Relaxed structures: CoTi

In CoTi, every Ti atom was replaced by Al, Ga, Hf or Pt. Each began in the structure of CoTi, and the atoms and the lattice relaxed within its symmetry.

CoTi (Pm-3m), spin-polarized, relaxed in PW91 (VASP):
{"group": "Pm-3m", "cell": {"a": 2.978}, "sites": [["Co", "1b", 0.5, 0.5, 0.5], ["Ti", "1a", 0, 0, 0]]}

CoTi (Pm-3m), spin-polarized, relaxed in SCAN (VASP):
{"group": "Pm-3m", "cell": {"a": 2.982}, "sites": [["Co", "1b", 0.5, 0.5, 0.5], ["Ti", "1a", 0, 0, 0]]}

CoGa (Pm-3m), relaxed in PW91 (VASP):
{"group": "Pm-3m", "cell": {"a": 2.883}, "sites": [["Co", "1b", 0.5, 0.5, 0.5], ["Ga", "1a", 0, 0, 0]]}

CoHf (Pm-3m), spin-polarized, relaxed in PW91 (VASP):
{"group": "Pm-3m", "cell": {"a": 3.154}, "sites": [["Co", "1b", 0.5, 0.5, 0.5], ["Hf", "1a", 0, 0, 0]]}

CoPt (Pm-3m), spin-polarized, unstable to distortion according to a learned potential, relaxed in PW91 (VASP):
{"group": "Pm-3m", "cell": {"a": 3.016}, "sites": [["Co", "1b", 0.5, 0.5, 0.5], ["Pt", "1a", 0, 0, 0]]}

CoPt (Pm-3m), spin-polarized, unstable to distortion according to a learned potential, relaxed in SCAN (VASP):
{"group": "Pm-3m", "cell": {"a": 3.001}, "sites": [["Co", "1b", 0.5, 0.5, 0.5], ["Pt", "1a", 0, 0, 0]]}

CoPt (Pm-3m), held on the lattice of CoTi, spin-polarized, relaxed in PBE (GPAW):
{"group": "Pm-3m", "cell": {"a": 2.985}, "sites": [["Co", "1b", 0.5, 0.5, 0.5], ["Pt", "1a", 0, 0, 0]]}

CoPt (Pm-3m), held on the lattice of CoTi, spin-polarized, relaxed in PW91 (VASP):
{"group": "Pm-3m", "cell": {"a": 2.978}, "sites": [["Co", "1b", 0.5, 0.5, 0.5], ["Pt", "1a", 0, 0, 0]]}

CoPt (Pm-3m), held on the lattice of CoTi, spin-polarized, relaxed in SCAN (VASP):
{"group": "Pm-3m", "cell": {"a": 2.982}, "sites": [["Co", "1b", 0.5, 0.5, 0.5], ["Pt", "1a", 0, 0, 0]]}
